Relaxed structures: Ti4Nb4Rh

Films of Ti4Nb4Rh were cut with (100) or (110) faces. Each has the bulk's composition, and bare surfaces. Indices refer to the conventional cell of the ordered crystal (I4/mmm). The in-plane lattice was held at the bulk's, and all atoms relaxed.

Ti4Nb4Rh (I4/mmm), relaxed in r2SCAN+D3(BJ):
{"group": "I4/mmm", "cell": {"a": 9.663, "c": 3.182}, "sites": [["Nb", "8i", 0, 0.3332, 0], ["Rh", "2a", 0, 0, 0], ["Ti", "8h", 0.1591, 0.1591, 0.5]]}

The (100) surface of Ti4Nb4Rh (I4/mmm), 9.6 Å film, relaxed in r2SCAN:
18
Lattice="9.7267 0 0 0 3.2054 0 0 0 21.02" pbc="T T F"
Nb 0 0 6.584
Ti 3.326 0 6.698
Ti 6.401 0 6.698
Nb 1.649 1.603 8.044
Rh 4.863 1.603 8.039
Nb 8.078 1.603 8.044
Nb 0 0 9.646
Ti 3.302 0 9.663
Ti 6.424 0 9.663
Ti 1.561 1.603 11.357
Nb 4.863 1.603 11.374
Ti 8.166 1.603 11.357
Rh 0 0 12.981
Nb 3.215 0 12.976
Nb 6.512 0 12.976
Ti 1.538 1.603 14.322
Ti 8.189 1.603 14.322
Nb 4.863 1.603 14.436

The (100) surface of Ti4Nb4Rh (I4/mmm), 9.6 Å film, relaxed in PBEsol:
18
Lattice="9.6095 0 0 0 3.188 0 0 0 21.02" pbc="T T F"
Nb 0 0 6.627
Ti 3.281 0 6.716
Ti 6.328 0 6.716
Nb 1.635 1.594 8.077
Rh 4.805 1.594 8.073
Nb 7.975 1.594 8.077
Nb 0 0 9.671
Ti 3.259 0 9.663
Ti 6.35 0 9.663
Nb 4.805 1.594 11.349
Ti 1.545 1.594 11.357
Ti 8.064 1.594 11.357
Rh 0 0 12.947
Nb 3.17 0 12.943
Nb 6.44 0 12.943
Ti 1.524 1.594 14.304
Ti 8.086 1.594 14.304
Nb 4.805 1.594 14.393

The (100) surface of Ti4Nb4Rh (I4/mmm), 9.6 Å film, relaxed in r2SCAN+D3(BJ):
18
Lattice="9.6622 0 0 0 3.1828 0 0 0 21.02" pbc="T T F"
Nb 0 0 6.568
Ti 3.302 0 6.693
Ti 6.36 0 6.693
Nb 1.638 1.591 8.05
Rh 4.831 1.591 8.053
Nb 8.024 1.591 8.05
Nb 0 0 9.648
Ti 3.279 0 9.666
Ti 6.383 0 9.666
Ti 1.552 1.591 11.354
Nb 4.831 1.591 11.372
Ti 8.111 1.591 11.354
Rh 0 0 12.967
Nb 3.193 0 12.97
Nb 6.469 0 12.97
Ti 1.529 1.591 14.327
Ti 8.133 1.591 14.327
Nb 4.831 1.591 14.452

The (110) surface of Ti4Nb4Rh (I4/mmm), 13.6 Å film, relaxed in r2SCAN:
18
Lattice="3.2054 0 0 -1.6027 6.8778 0 0 0 24.3199" pbc="T T F"
Nb 1.603 2.397 6.445
Nb 0 4.481 6.445
Ti 0 0 6.698
Rh 1.603 0 8.697
Ti 0 2.248 8.681
Ti 1.603 4.63 8.681
Ti 0 0 10.902
Nb 1.603 2.329 10.98
Nb 0 4.549 10.98
Nb 0 2.329 13.34
Nb 1.603 4.549 13.34
Ti 1.603 0 13.418
Rh 0 0 15.623
Ti 1.603 2.248 15.639
Ti 0 4.63 15.639
Ti 1.603 0 17.621
Nb 0 2.397 17.875
Nb 1.603 4.481 17.875

The (110) surface of Ti4Nb4Rh (I4/mmm), 13.6 Å film, relaxed in PBEsol:
18
Lattice="3.188 0 0 -1.594 6.795 0 0 0 24.3199" pbc="T T F"
Nb 1.594 2.352 6.531
Nb 0 4.443 6.531
Ti 0 0 6.723
Rh 1.594 0 8.732
Ti 0 2.217 8.729
Ti 1.594 4.578 8.729
Ti 0 0 10.921
Nb 1.594 2.279 11.002
Nb 0 4.516 11.002
Nb 0 2.279 13.317
Nb 1.594 4.516 13.317
Ti 1.594 0 13.399
Rh 0 0 15.587
Ti 1.594 2.217 15.591
Ti 0 4.578 15.591
Ti 1.594 0 17.597
Nb 0 2.352 17.789
Nb 1.594 4.443 17.789

The (110) surface of Ti4Nb4Rh (I4/mmm), 13.6 Å film, relaxed in r2SCAN+D3(BJ):
18
Lattice="3.1828 0 0 -1.5914 6.8322 0 0 0 24.3199" pbc="T T F"
Nb 1.591 2.372 6.455
Nb 0 4.46 6.455
Ti 0 0 6.689
Rh 1.591 0 8.71
Ti 0 2.228 8.698
Ti 1.591 4.604 8.698
Ti 0 0 10.912
Nb 1.591 2.309 10.985
Nb 0 4.523 10.985
Nb 0 2.309 13.335
Nb 1.591 4.523 13.335
Ti 1.591 0 13.408
Rh 0 0 15.609
Ti 1.591 2.228 15.622
Ti 0 4.604 15.622
Ti 1.591 0 17.631
Nb 0 2.372 17.865
Nb 1.591 4.46 17.865
